Relaxed structures: InGa6AsSb6

One point defect at a time was put into InGa6AsSb6: Ga vacancy (site 2 of 6); Sb vacancy (site 3 of 6). The perfect cell has 42 atoms. Its lattice was held, and the atoms relaxed.

InGa6AsSb6 (Cm), relaxed in PBEsol (our DFT code):
{"group": "Cm", "cell": {"a": 7.486, "b": 4.322, "c": 24.82, "beta": 95.77}, "sites": [["As", "2a", 0.3913, 0, 0.1738], ["Ga", "2a", 0.0012, 0, 0.0034], ["Ga", "2a", 0.0726, 0.5, 0.718], ["Ga", "2a", 0.2154, 0.5, 0.1465], ["Ga", "2a", 0.2869, 0, 0.8608], ["Ga", "2a", 0.3584, 0.5, 0.5752], ["Ga", "2a", 0.4243, 0, 0.273], ["In", "2a", 0.1405, 0, 0.4221], ["Sb", "2a", 0.0371, 0.5, 0.6109], ["Sb", "2a", 0.103, 0, 0.3089], ["Sb", "2a", 0.1797, 0.5, 0.0389], ["Sb", "2a", 0.2512, 0, 0.7537], ["Sb", "2a", 0.3228, 0.5, 0.4686], ["Sb", "2a", 0.4655, 0.5, 0.8963]]}

A neutral Ga vacancy (site 2 of 6) in InGa6AsSb6 (Cm), 42-atom cell, relaxed in PBEsol (our DFT code):
41
Lattice="6.4828 -3.7428 0 6.4828 3.7428 0 -2.1609 1.2476 24.6942" pbc="T T T"
Sb 0.029 -0.017 2.42
Sb 4.297 -0.016 2.419
Sb 8.645 0.03 2.419
Ga 4.339 -2.505 3.338
Ga 6.47 1.238 3.338
Ga 2.163 1.263 3.338
Sb 4.333 -2.502 6.015
Sb 6.476 1.243 6.015
Sb 2.161 1.255 6.015
Ga 2.165 -1.25 6.914
Ga 6.485 -1.247 6.939
Ga 4.323 2.493 6.939
Sb 2.161 -1.248 9.592
Sb 6.483 -1.246 9.61
Sb 4.321 2.495 9.61
Ga 0.003 -0.002 10.518
Ga 4.319 -0.002 10.522
Ga 8.644 0.003 10.522
Sb 0.001 0 13.17
Sb 4.323 -0.002 13.178
Sb 8.646 0 13.178
In 4.326 -2.498 14.398
In 2.159 1.245 14.394
In 6.484 1.251 14.394
Sb 4.315 -2.491 17.209
Sb 6.478 1.247 17.206
Sb 2.158 1.252 17.206
Ga 6.479 -1.259 18.18
Ga 2.143 -1.237 18.176
Ga 4.33 2.504 18.18
As 2.192 -1.265 20.608
As 6.484 -1.213 20.612
As 4.292 2.477 20.612
Ga 4.321 -0.001 21.015
Ga 8.644 0.001 21.015
Sb 0.001 0 23.134
Sb 4.32 0 23.718
Sb 8.643 0.002 23.718
Ga -2.05 1.183 24.425
Ga 2.048 1.185 24.425
Ga 6.48 1.376 24.425

A neutral Ga vacancy (site 2 of 6) in InGa6AsSb6 (Cm), 42-atom cell, relaxed in r2SCAN (VASP):
41
Lattice="6.5066 -3.7566 0 6.5066 3.7566 0 -2.1689 1.2522 24.8059" pbc="T T T"
Sb 0.026 -0.015 2.466
Sb 4.32 -0.014 2.474
Sb 8.679 0.023 2.474
Ga 4.356 -2.515 3.379
Ga 6.499 1.246 3.381
Ga 2.171 1.262 3.381
Sb 4.342 -2.507 6.06
Sb 2.163 1.262 6.062
Sb 6.496 1.252 6.062
Ga 2.167 -1.251 6.954
Ga 6.502 -1.248 6.978
Ga 4.332 2.507 6.978
Sb 2.17 -1.253 9.636
Sb 6.505 -1.251 9.652
Sb 4.336 2.505 9.652
Ga 0.003 -0.002 10.553
Ga 4.335 0 10.559
Ga 8.674 0.003 10.559
Sb 0.001 0 13.209
Sb 4.338 -0.002 13.22
Sb 8.677 0.001 13.22
In 4.344 -2.508 14.437
In 2.166 1.249 14.434
In 6.508 1.257 14.434
Sb 4.339 -2.505 17.255
Sb 2.166 1.252 17.252
Sb 6.505 1.255 17.252
Ga 6.507 -1.261 18.223
Ga 2.158 -1.246 18.217
Ga 4.346 2.509 18.223
As 2.234 -1.29 20.64
As 6.509 -1.182 20.645
As 4.278 2.467 20.645
Ga 4.339 0 21.097
Ga 8.676 -0.001 21.097
Sb 0.001 0 23.418
Sb 4.338 0.003 23.81
Sb 8.673 -0.001 23.81
Ga -2.096 1.21 24.582
Ga 2.092 1.207 24.592
Ga 6.507 1.341 24.592

A neutral Sb vacancy (site 3 of 6) in InGa6AsSb6 (Cm), 42-atom cell, relaxed in PBEsol (our DFT code):
41
Lattice="6.4828 -3.7428 0 6.4828 3.7428 0 -2.1609 1.2476 24.6942" pbc="T T T"
Sb -0.042 0.024 2.595
Sb 4.293 0.021 2.587
Sb 8.611 0.015 2.587
Ga 4.269 -2.465 3.524
Ga 2.127 1.26 3.518
Ga 6.455 1.271 3.518
Sb 4.219 -2.436 6.194
Sb 2.097 1.274 6.188
Sb 6.428 1.29 6.188
Ga 6.408 -1.23 7.084
Ga 4.27 2.551 7.084
Ga 2.054 -1.186 7.214
Sb 6.356 -1.211 9.735
Sb 4.227 2.587 9.735
Sb 1.97 -1.137 9.919
Ga 8.515 0.03 10.643
Ga 4.231 0.096 10.643
Ga -0.23 0.133 10.984
Sb 8.703 -0.206 13.264
Sb 4.529 0.052 13.264
In 4.936 -2.85 13.667
In 1.85 0.738 14.11
In 6.769 1.772 14.11
Sb 4.425 -2.555 16.694
Sb 2.224 1.193 16.936
Sb 6.562 1.22 16.936
Ga 2.258 -1.304 17.818
Ga 6.506 -1.326 17.792
Ga 4.401 2.514 17.792
As 2.232 -1.289 20.301
As 6.51 -1.265 20.283
As 4.35 2.48 20.283
Ga 0.039 -0.023 20.969
Ga 4.36 -0.017 20.99
Ga 8.677 -0.025 20.99
Sb 0.002 -0.001 23.681
Sb 4.325 0.003 23.689
Sb 8.643 -0.004 23.689
Ga 4.317 -2.493 24.608
Ga 2.158 1.248 24.605
Ga 6.481 1.25 24.605
